Relaxed structures: Cd6HgSe3Te4

In Cd6HgSe3Te4, every Hg atom was replaced by Mg or Zn. Each began in the structure of Cd6HgSe3Te4, and the atoms and the lattice relaxed within its symmetry.

Cd6HgSe3Te4 (R3m), relaxed in PBEsol:
{"group": "R3m", "cell": {"a": 4.471, "c": 76.574}, "sites": [["Cd", "3a", 0, 0, 0.1445], ["Cd", "3a", 0, 0, 0.4279], ["Cd", "3a", 0, 0, 0.5722], ["Cd", "3a", 0, 0, 0.7111], ["Cd", "3a", 0, 0, 0.8554], ["Cd", "3a", 0, 0, 0], ["Hg", "3a", 0, 0, 0.2889], ["Se", "3a", 0, 0, 0.0345], ["Se", "3a", 0, 0, 0.1789], ["Se", "3a", 0, 0, 0.3236], ["Te", "3a", 0, 0, 0.4644], ["Te", "3a", 0, 0, 0.6087], ["Te", "3a", 0, 0, 0.7478], ["Te", "3a", 0, 0, 0.8921]]}

Cd6HgSe3Te4 (R3m), relaxed in HSEsol:
{"group": "R3m", "cell": {"a": 4.459, "c": 76.373}, "sites": [["Cd", "3a", 0, 0, 0.1445], ["Cd", "3a", 0, 0, 0.4279], ["Cd", "3a", 0, 0, 0.5723], ["Cd", "3a", 0, 0, 0.711], ["Cd", "3a", 0, 0, 0.8555], ["Cd", "3a", 0, 0, 0.9999], ["Hg", "3a", 0, 0, 0.2889], ["Se", "3a", 0, 0, 0.0344], ["Se", "3a", 0, 0, 0.1789], ["Se", "3a", 0, 0, 0.3235], ["Te", "3a", 0, 0, 0.4644], ["Te", "3a", 0, 0, 0.6089], ["Te", "3a", 0, 0, 0.7478], ["Te", "3a", 0, 0, 0.8922]]}

Cd6MgSe3Te4 (R3m), relaxed in PBEsol:
{"group": "R3m", "cell": {"a": 4.461, "c": 76.317}, "sites": [["Cd", "3a", 0, 0, 0.0006], ["Cd", "3a", 0, 0, 0.1442], ["Cd", "3a", 0, 0, 0.2893], ["Cd", "3a", 0, 0, 0.4271], ["Cd", "3a", 0, 0, 0.5722], ["Cd", "3a", 0, 0, 0.8554], ["Mg", "3a", 0, 0, 0.7109], ["Se", "3a", 0, 0, 0.6773], ["Se", "3a", 0, 0, 0.8209], ["Se", "3a", 0, 0, 0.966], ["Te", "3a", 0, 0, 0.1074], ["Te", "3a", 0, 0, 0.2525], ["Te", "3a", 0, 0, 0.3905], ["Te", "3a", 0, 0, 0.5356]]}

Cd6MgSe3Te4 (R3m), relaxed in r2SCAN:
{"group": "R3m", "cell": {"a": 4.501, "c": 76.975}, "sites": [["Cd", "3a", 0, 0, 0.1447], ["Cd", "3a", 0, 0, 0.4277], ["Cd", "3a", 0, 0, 0.5731], ["Cd", "3a", 0, 0, 0.7105], ["Cd", "3a", 0, 0, 0.8559], ["Cd", "3a", 0, 0, 0.9993], ["Mg", "3a", 0, 0, 0.2891], ["Se", "3a", 0, 0, 0.0338], ["Se", "3a", 0, 0, 0.1791], ["Se", "3a", 0, 0, 0.3225], ["Te", "3a", 0, 0, 0.4644], ["Te", "3a", 0, 0, 0.6098], ["Te", "3a", 0, 0, 0.7474], ["Te", "3a", 0, 0, 0.8928]]}

Cd6MgSe3Te4 (R3m), relaxed in HSEsol:
{"group": "R3m", "cell": {"a": 4.449, "c": 76.165}, "sites": [["Cd", "3a", 0, 0, 0.0006], ["Cd", "3a", 0, 0, 0.1442], ["Cd", "3a", 0, 0, 0.2893], ["Cd", "3a", 0, 0, 0.4271], ["Cd", "3a", 0, 0, 0.5722], ["Cd", "3a", 0, 0, 0.8554], ["Mg", "3a", 0, 0, 0.7109], ["Se", "3a", 0, 0, 0.6773], ["Se", "3a", 0, 0, 0.8209], ["Se", "3a", 0, 0, 0.9661], ["Te", "3a", 0, 0, 0.1074], ["Te", "3a", 0, 0, 0.2525], ["Te", "3a", 0, 0, 0.3904], ["Te", "3a", 0, 0, 0.5356]]}

Cd6ZnSe3Te4 (R3m), relaxed in PBEsol:
{"group": "R3m", "cell": {"a": 4.421, "c": 75.92}, "sites": [["Cd", "3a", 0, 0, 0.1451], ["Cd", "3a", 0, 0, 0.4276], ["Cd", "3a", 0, 0, 0.5746], ["Cd", "3a", 0, 0, 0.7098], ["Cd", "3a", 0, 0, 0.8568], ["Cd", "3a", 0, 0, 0.9979], ["Se", "3a", 0, 0, 0.0327], ["Se", "3a", 0, 0, 0.1797], ["Se", "3a", 0, 0, 0.3209], ["Te", "3a", 0, 0, 0.4643], ["Te", "3a", 0, 0, 0.6114], ["Te", "3a", 0, 0, 0.7468], ["Te", "3a", 0, 0, 0.8938], ["Zn", "3a", 0, 0, 0.2887]]}

Cd6ZnSe3Te4 (R3m), relaxed in r2SCAN:
{"group": "R3m", "cell": {"a": 4.462, "c": 76.642}, "sites": [["Cd", "3a", 0, 0, 0.0021], ["Cd", "3a", 0, 0, 0.1432], ["Cd", "3a", 0, 0, 0.2902], ["Cd", "3a", 0, 0, 0.4253], ["Cd", "3a", 0, 0, 0.5725], ["Cd", "3a", 0, 0, 0.8549], ["Se", "3a", 0, 0, 0.6792], ["Se", "3a", 0, 0, 0.8204], ["Se", "3a", 0, 0, 0.9674], ["Te", "3a", 0, 0, 0.1062], ["Te", "3a", 0, 0, 0.2533], ["Te", "3a", 0, 0, 0.3885], ["Te", "3a", 0, 0, 0.5357], ["Zn", "3a", 0, 0, 0.7112]]}

Cd6ZnSe3Te4 (R3m), relaxed in HSEsol:
{"group": "R3m", "cell": {"a": 4.412, "c": 75.777}, "sites": [["Cd", "3a", 0, 0, 0.145], ["Cd", "3a", 0, 0, 0.4276], ["Cd", "3a", 0, 0, 0.5745], ["Cd", "3a", 0, 0, 0.7099], ["Cd", "3a", 0, 0, 0.8568], ["Cd", "3a", 0, 0, 0.998], ["Se", "3a", 0, 0, 0.0327], ["Se", "3a", 0, 0, 0.1796], ["Se", "3a", 0, 0, 0.3209], ["Te", "3a", 0, 0, 0.4643], ["Te", "3a", 0, 0, 0.6114], ["Te", "3a", 0, 0, 0.7468], ["Te", "3a", 0, 0, 0.8937], ["Zn", "3a", 0, 0, 0.2887]]}
